Relaxed structures: CaLaIn4

In CaLaIn4, every In atom was replaced by Mg or Ga. Each began in the structure of CaLaIn4, and the atoms and the lattice relaxed within its symmetry.

CaLaIn4 (Imm2), relaxed in vdW-DF2 (VASP):
{"group": "Imm2", "cell": {"a": 4.966, "b": 7.747, "c": 9.738}, "sites": [["Ca", "2a", 0, 0, 0.0039], ["In", "4d", 0, 0.2088, 0.6027], ["In", "4d", 0, 0.299, 0.2853], ["La", "2b", 0, 0.5, 0.8944]]}

CaLaIn4 (Imm2), relaxed in r2SCAN+SOC (our DFT code):
{"group": "Imm2", "cell": {"a": 4.807, "b": 7.655, "c": 9.09}, "sites": [["Ca", "2a", 0, 0, 0.0039], ["In", "4d", 0, 0.2035, 0.6037], ["In", "4d", 0, 0.305, 0.2839], ["La", "2b", 0, 0.5, 0.8953]]}

CaLaIn4 (Imm2), relaxed in HISS (our DFT code):
{"group": "Imm2", "cell": {"a": 4.836, "b": 7.675, "c": 8.999}, "sites": [["Ca", "2a", 0, 0, 0.0024], ["In", "4d", 0, 0.2043, 0.6041], ["In", "4d", 0, 0.3045, 0.2823], ["La", "2b", 0, 0.5, 0.8992]]}

CaLaIn4 (Imm2), relaxed in vdW-DF-C09 (SIESTA):
{"group": "Imm2", "cell": {"a": 4.808, "b": 7.461, "c": 9.063}, "sites": [["Ca", "2a", 0, 0, 0.9995], ["In", "4d", 0, 0.2079, 0.6044], ["In", "4d", 0, 0.2992, 0.2834], ["La", "2b", 0, 0.5, 0.8994]]}

CaLaMg4 (Immm), relaxed in PBEsol (our DFT code) (doubtful: two programs disagree under PBEsol):
{"group": "Immm", "cell": {"a": 5.3, "b": 6.966, "c": 9.105}, "sites": [["Ca", "2a", 0, 0, 0], ["La", "2d", 0, 0.5, 0], ["Mg", "8l", 0, 0.2472, 0.3335]]}

CaLaMg4 (Immm), relaxed in vdW-DF2 (VASP):
{"group": "Immm", "cell": {"a": 5.342, "b": 7.337, "c": 9.133}, "sites": [["Ca", "2a", 0, 0, 0], ["La", "2d", 0, 0.5, 0], ["Mg", "8l", 0, 0.2461, 0.3334]]}

CaLaMg4 (Immm), relaxed in HSE06 (our DFT code):
{"group": "Immm", "cell": {"a": 5.335, "b": 7.323, "c": 9.135}, "sites": [["Ca", "2a", 0, 0, 0], ["La", "2d", 0, 0.5, 0], ["Mg", "8l", 0, 0.2448, 0.3336]]}

CaLaMg4 (Immm), relaxed in vdW-DF-C09 (SIESTA):
{"group": "Immm", "cell": {"a": 5.294, "b": 6.973, "c": 9.112}, "sites": [["Ca", "2a", 0, 0, 0], ["La", "2d", 0, 0.5, 0], ["Mg", "8l", 0, 0.2479, 0.3334]]}

CaLaGa4 (Imm2), relaxed in PBEsol (our DFT code) (doubtful: two programs disagree under PBEsol):
{"group": "Imm2", "cell": {"a": 4.369, "b": 7.163, "c": 8.215}, "sites": [["Ca", "2a", 0, 0, 0.004], ["Ga", "4d", 0, 0.1918, 0.6083], ["Ga", "4d", 0, 0.3135, 0.2814], ["La", "2b", 0, 0.5, 0.8913]]}

CaLaGa4 (Imm2), relaxed in vdW-DF2 (VASP):
{"group": "Imm2", "cell": {"a": 4.518, "b": 7.387, "c": 8.922}, "sites": [["Ca", "2a", 0, 0, 0.0039], ["Ga", "4d", 0, 0.1958, 0.6092], ["Ga", "4d", 0, 0.3115, 0.2813], ["La", "2b", 0, 0.5, 0.8896]]}

CaLaGa4 (Imm2), relaxed in r2SCAN+SOC (our DFT code):
{"group": "Imm2", "cell": {"a": 4.378, "b": 7.23, "c": 8.383}, "sites": [["Ca", "2a", 0, 0, 0.0044], ["Ga", "4d", 0, 0.1904, 0.6099], ["Ga", "4d", 0, 0.3158, 0.2804], ["La", "2b", 0, 0.5, 0.8895]]}

CaLaGa4 (Imm2), relaxed in HISS (our DFT code):
{"group": "Imm2", "cell": {"a": 4.399, "b": 7.251, "c": 8.341}, "sites": [["Ca", "2a", 0, 0, 0.0045], ["Ga", "4d", 0, 0.1915, 0.6093], ["Ga", "4d", 0, 0.3163, 0.2801], ["La", "2b", 0, 0.5, 0.8912]]}

CaLaGa4 (Imm2), relaxed in HSE06 (our DFT code):
{"group": "Imm2", "cell": {"a": 4.414, "b": 7.26, "c": 8.374}, "sites": [["Ca", "2a", 0, 0, 0.0046], ["Ga", "4d", 0, 0.192, 0.6088], ["Ga", "4d", 0, 0.3154, 0.2808], ["La", "2b", 0, 0.5, 0.8908]]}

CaLaGa4 (Imm2), relaxed in vdW-DF-C09 (SIESTA):
{"group": "Imm2", "cell": {"a": 4.386, "b": 7.162, "c": 8.277}, "sites": [["Ca", "2a", 0, 0, 0.0041], ["Ga", "4d", 0, 0.1944, 0.6077], ["Ga", "4d", 0, 0.3128, 0.2818], ["La", "2b", 0, 0.5, 0.8913]]}

CaLaMg4 (Imm2), held on the lattice of CaLaIn4, relaxed in r2SCAN (our DFT code):
{"group": "Imm2", "cell": {"a": 4.812, "b": 7.658, "c": 9.091}, "sites": [["Ca", "2a", 0, 0, 0.9854], ["La", "2b", 0, 0.5, 0.9034], ["Mg", "4d", 0, 0.1994, 0.6088], ["Mg", "4d", 0, 0.2952, 0.2841]]}

CaLaMg4 (Imm2), held on the lattice of CaLaIn4, relaxed in PBEsol (our DFT code):
{"group": "Imm2", "cell": {"a": 4.79, "b": 7.511, "c": 8.97}, "sites": [["Ca", "2a", 0, 0, 0.9796], ["La", "2b", 0, 0.5, 0.9103], ["Mg", "4d", 0, 0.2054, 0.609], ["Mg", "4d", 0, 0.2888, 0.2833]]}

CaLaMg4 (Imm2), held on the lattice of CaLaIn4, relaxed in vdW-DF2 (VASP):
{"group": "Imm2", "cell": {"a": 4.962, "b": 7.751, "c": 9.742}, "sites": [["Ca", "2a", 0, 0, 0.9714], ["La", "2b", 0, 0.5, 0.9193], ["Mg", "4d", 0, 0.2128, 0.61], ["Mg", "4d", 0, 0.2833, 0.2819]]}

CaLaMg4 (Imm2), held on the lattice of CaLaIn4, relaxed in HSE06 (our DFT code):
{"group": "Imm2", "cell": {"a": 4.845, "b": 7.657, "c": 9.054}, "sites": [["Ca", "2a", 0, 0, 0.9829], ["La", "2b", 0, 0.5, 0.9059], ["Mg", "4d", 0, 0.201, 0.6092], ["Mg", "4d", 0, 0.2916, 0.2837]]}

CaLaMg4 (Imm2), held on the lattice of CaLaIn4, relaxed in vdW-DF-C09 (SIESTA):
{"group": "Imm2", "cell": {"a": 4.807, "b": 7.461, "c": 9.067}, "sites": [["Ca", "2a", 0, 0, 0.9733], ["La", "2b", 0, 0.5, 0.9167], ["Mg", "4d", 0, 0.2136, 0.6091], ["Mg", "4d", 0, 0.2823, 0.2831]]}
